Relaxed structures: KSiH3

One point defect at a time was put into KSiH3: Si vacancy; H interstitial. The perfect cell has 40 atoms. Its lattice was held, and the atoms relaxed.

KSiH3 (Pnma), relaxed in HSE06:
{"group": "Pnma", "cell": {"a": 8.838, "b": 5.411, "c": 6.86}, "sites": [["H", "4c", 0.1229, 0.75, 0.3063], ["H", "8d", 0.0807, 0.0433, 0.8011], ["K", "4c", 0.1867, 0.25, 0.1549], ["Si", "4c", 0.0474, 0.25, 0.6518]]}

KSiH3 (Pnma), relaxed in PBEsol:
{"group": "Pnma", "cell": {"a": 8.622, "b": 5.196, "c": 6.732}, "sites": [["H", "4c", 0.1333, 0.75, 0.3023], ["H", "8d", 0.0783, 0.0345, 0.8011], ["K", "4c", 0.1879, 0.25, 0.1482], ["Si", "4c", 0.0419, 0.25, 0.6463]]}

KSiH3 (Pnma), relaxed in r2SCAN:
{"group": "Pnma", "cell": {"a": 8.76, "b": 5.342, "c": 6.832}, "sites": [["H", "4c", 0.1256, 0.75, 0.305], ["H", "8d", 0.0793, 0.0408, 0.8033], ["K", "4c", 0.1881, 0.25, 0.1528], ["Si", "4c", 0.0462, 0.25, 0.6533]]}

A neutral Si vacancy in KSiH3 (Pnma), 40-atom cell, relaxed in HSE06:
39
Lattice="0 5.4107 6.86 0 -5.4107 6.86 8.838 0 0" pbc="T T T"
H 8.182 -0.147 1.479
H 3.792 -0.184 2.145
H 1.166 -1.147 2.308
Si 8.486 -1.31 2.454
K 6.027 1.353 2.506
H 0.25 0.977 3.864
H 0.25 1.728 3.864
K 2.918 -1.275 4.606
H 5.203 -2.943 4.802
H 5.085 0.195 4.987
H 5.085 2.51 4.987
H 3.123 1.353 5.362
H 3.4 -4.058 5.514
H 0.786 -2.932 5.468
Si 4.902 -4.058 5.826
K 7.133 -1.324 5.864
K 7.133 4.029 5.864
Si 4.834 1.353 5.972
H 6.638 1.353 6.176
K 1.797 -4.058 7.79
K 1.932 1.353 7.902
Si 4.005 -1.37 7.983
Si 4.005 4.075 7.983
H 5.525 -1.35 8.193
H 8.371 -0.323 8.22
H 8.371 3.029 8.22
H 5.525 4.055 8.193
H 8.182 -2.558 8.339
H 3.792 -2.521 9.005
H 3.735 -0.291 9.049
H 3.735 2.996 9.049
K 6.178 1.353 9.11
H 1.166 -1.558 9.168
Si 8.486 -1.396 9.314
Si 0.472 1.353 11.31
K 2.918 -1.43 11.466
H 7.811 1.353 11.632
H 5.203 0.238 11.662
H 0.786 0.227 12.328

A neutral Si vacancy in KSiH3 (Pnma), 40-atom cell, relaxed in PBEsol:
39
Lattice="0 5.1956 6.7315 0 -5.1956 6.7315 8.6221 0 0" pbc="T T T"
H 8.008 -0.157 1.453
H 3.713 -0.157 2.097
H 1.229 -1.202 2.187
Si 8.327 -1.337 2.433
K 5.922 1.299 2.491
H 0.116 0.911 3.721
H 0.116 1.687 3.721
K 2.822 -1.24 4.47
H 5.057 -2.782 4.715
H 4.988 0.143 4.885
H 4.988 2.455 4.885
H 3.02 1.299 5.272
H 3.231 -3.897 5.396
H 0.742 -2.769 5.39
Si 4.739 -3.897 5.759
K 6.994 -1.291 5.799
K 6.994 3.888 5.799
Si 4.707 1.299 5.89
H 6.476 1.299 6.16
K 1.751 -3.897 7.664
K 1.838 1.299 7.714
Si 3.953 -1.283 7.788
Si 3.953 3.88 7.788
H 5.48 -1.28 8.072
H 8.139 -0.197 8.055
H 8.139 2.795 8.055
H 5.48 3.878 8.072
H 8.008 -2.441 8.185
H 3.713 -2.441 8.829
H 1.229 -1.396 8.919
H 3.661 -0.207 8.876
H 3.661 2.805 8.876
K 6.002 1.299 9.007
Si 8.327 -1.261 9.164
Si 0.408 1.299 11.087
K 2.822 -1.358 11.201
H 5.057 0.184 11.447
H 7.528 1.299 11.464
H 0.742 0.171 12.122

A neutral Si vacancy in KSiH3 (Pnma), 40-atom cell, relaxed in r2SCAN:
39
Lattice="0 5.342 6.8323 0 -5.342 6.8323 8.7603 0 0" pbc="T T T"
H 8.12 -0.144 1.463
H 3.767 -0.191 2.144
H 1.174 -1.151 2.288
Si 8.418 -1.306 2.44
K 5.99 1.335 2.512
H 0.237 0.96 3.834
H 0.237 1.711 3.834
K 2.877 -1.28 4.565
H 5.146 -2.893 4.766
H 5.051 0.178 4.945
H 5.051 2.493 4.945
H 3.098 1.335 5.317
H 3.348 -4.006 5.491
H 0.761 -2.882 5.481
Si 4.851 -4.006 5.793
K 7.073 -1.322 5.864
Si 4.787 1.335 5.928
K 7.073 3.993 5.864
H 6.58 1.335 6.163
K 1.788 -4.006 7.79
K 1.88 1.335 7.849
Si 3.983 -1.33 7.95
Si 3.983 4.001 7.95
H 5.502 -1.316 8.172
H 8.295 -0.293 8.181
H 8.295 2.964 8.181
H 5.502 3.987 8.172
H 8.12 -2.527 8.296
H 3.767 -2.48 8.976
H 3.709 -0.251 9.014
H 3.709 2.922 9.014
H 1.174 -1.52 9.12
K 6.119 1.335 9.093
Si 8.418 -1.365 9.272
Si 0.456 1.335 11.293
K 2.877 -1.391 11.397
H 5.146 0.222 11.598
H 7.717 1.335 11.604
H 0.761 0.211 12.313

A neutral H interstitial in KSiH3 (Pnma), 40-atom cell, spin-polarized, relaxed in HSE06:
41
Lattice="0 5.4107 6.86 0 -5.4107 6.86 8.838 0 0" pbc="T T T"
H 8.155 -0.299 1.436
H 3.749 -0.302 2.112
H 1.12 -1.42 2.155
K 6.08 1.348 2.403
Si 8.454 -1.419 2.456
K 2.771 -1.419 4.532
Si 0.493 1.366 4.518
H 7.811 1.423 4.725
H 5.172 -3.02 4.81
H 5.172 0.182 4.81
H 5.172 2.419 4.835
H 0.681 -3.051 5.536
H 0.681 0.214 5.536
H 3.371 -4.13 5.558
H 3.371 1.293 5.558
H 0.783 2.449 5.577
Si 4.876 -4.128 5.845
K 7.205 -1.418 5.818
Si 4.876 1.29 5.845
K 7.206 3.992 5.905
Si 4.023 -1.419 7.873
Si 4.047 3.992 7.946
K 1.725 -4.121 7.965
K 1.724 1.284 7.965
H 5.542 -1.419 8.095
H 5.551 3.993 8.246
H 8.154 2.871 8.298
H 8.212 -2.587 8.375
H 8.21 -0.249 8.375
H 1.285 -1.418 8.766
H 3.776 -2.538 8.907
H 3.775 -0.3 8.907
H 3.749 2.875 8.971
Si 8.612 -1.418 9.268
K 6.079 1.226 9.263
H 7.225 -1.417 10.07
K 2.828 -1.419 11.338
Si 0.491 1.208 11.378
H 7.81 1.152 11.587
H 5.172 0.154 11.696
H 0.783 0.124 12.436

A neutral H interstitial in KSiH3 (Pnma), 40-atom cell, spin-polarized, relaxed in PBEsol:
41
Lattice="0 5.1956 6.7315 0 -5.1956 6.7315 8.6221 0 0" pbc="T T T"
H 7.982 -0.241 1.399
H 1.183 -1.362 2.081
H 3.672 -0.244 2.081
Si 8.296 -1.362 2.436
K 5.943 1.293 2.397
K 2.697 -1.362 4.412
Si 0.439 1.348 4.389
H 5.022 -2.846 4.726
H 5.022 0.122 4.726
H 7.535 1.373 4.66
H 5.034 2.362 4.749
H 3.197 -3.97 5.417
H 0.668 -2.907 5.408
H 0.668 0.183 5.408
H 3.197 1.246 5.417
H 0.74 2.422 5.477
K 7.039 -1.362 5.747
Si 4.705 -3.958 5.776
Si 4.705 1.234 5.776
K 7.008 3.833 5.833
Si 3.951 -1.363 7.705
K 1.685 -3.959 7.77
K 1.685 1.234 7.77
Si 3.988 3.833 7.77
H 5.482 -1.362 7.966
H 7.982 2.713 8.13
H 5.497 3.833 8.128
H 8.029 -2.526 8.2
H 8.028 -0.2 8.2
H 1.343 -1.362 8.607
H 3.698 -2.485 8.758
H 3.698 -0.24 8.758
H 3.672 2.715 8.813
Si 8.44 -1.363 9.126
K 5.943 1.178 9.128
H 7.032 -1.362 9.913
K 2.771 -1.362 11.085
Si 0.44 1.123 11.121
H 7.535 1.099 11.391
H 5.034 0.109 11.48
H 0.74 0.05 12.209

A neutral H interstitial in KSiH3 (Pnma), 40-atom cell, spin-polarized, relaxed in r2SCAN:
41
Lattice="0 5.342 6.8323 0 -5.342 6.8323 8.7603 0 0" pbc="T T T"
H 8.096 -0.282 1.409
H 1.131 -1.401 2.139
H 3.725 -0.284 2.12
Si 8.387 -1.401 2.432
K 6.042 1.329 2.404
K 2.741 -1.4 4.502
Si 0.473 1.363 4.503
H 7.716 1.402 4.721
H 5.118 -2.963 4.779
H 5.118 0.162 4.778
H 5.117 2.398 4.802
H 3.32 -4.074 5.529
H 0.677 -3.007 5.513
H 0.677 0.206 5.511
H 3.321 1.273 5.529
H 0.761 2.439 5.569
Si 4.825 -4.071 5.814
K 7.144 -1.401 5.814
Si 4.825 1.27 5.814
K 7.126 3.941 5.884
K 1.713 -4.068 7.918
Si 4 -1.4 7.854
K 1.713 1.267 7.918
Si 4.019 3.942 7.926
H 5.516 -1.401 8.077
H 8.095 2.821 8.243
H 5.522 3.942 8.223
H 8.142 -2.565 8.331
H 8.142 -0.236 8.331
H 1.291 -1.401 8.732
H 3.753 -2.519 8.888
H 3.753 -0.281 8.888
H 3.725 2.825 8.952
Si 8.542 -1.401 9.232
K 6.042 1.212 9.237
H 7.153 -1.401 10.025
K 2.804 -1.4 11.28
Si 0.473 1.178 11.335
H 5.117 0.143 11.634
H 7.716 1.139 11.553
H 0.761 0.102 12.4
